Relaxed structures: Ge5Si3

In Ge5Si3, every Si atom was replaced by C or Sn. Each began in the structure of Ge5Si3, and the atoms and the lattice relaxed within its symmetry.

Ge5Sn3 (P-4m2), relaxed in r2SCAN:
{"group": "P-4m2", "cell": {"a": 4.245, "c": 12.12}, "sites": [["Ge", "1a", 0, 0, 0], ["Ge", "2f", 0.5, 0.5, 0.2248], ["Ge", "2g", 0, 0.5, 0.8875], ["Sn", "1d", 0, 0, 0.5], ["Sn", "2g", 0, 0.5, 0.3536]]}

Ge5Sn3 (P-4m2), relaxed in PBEsol:
{"group": "P-4m2", "cell": {"a": 4.238, "c": 12.099}, "sites": [["Ge", "1a", 0, 0, 0], ["Ge", "2f", 0.5, 0.5, 0.2244], ["Ge", "2g", 0, 0.5, 0.8877], ["Sn", "1d", 0, 0, 0.5], ["Sn", "2g", 0, 0.5, 0.3533]]}
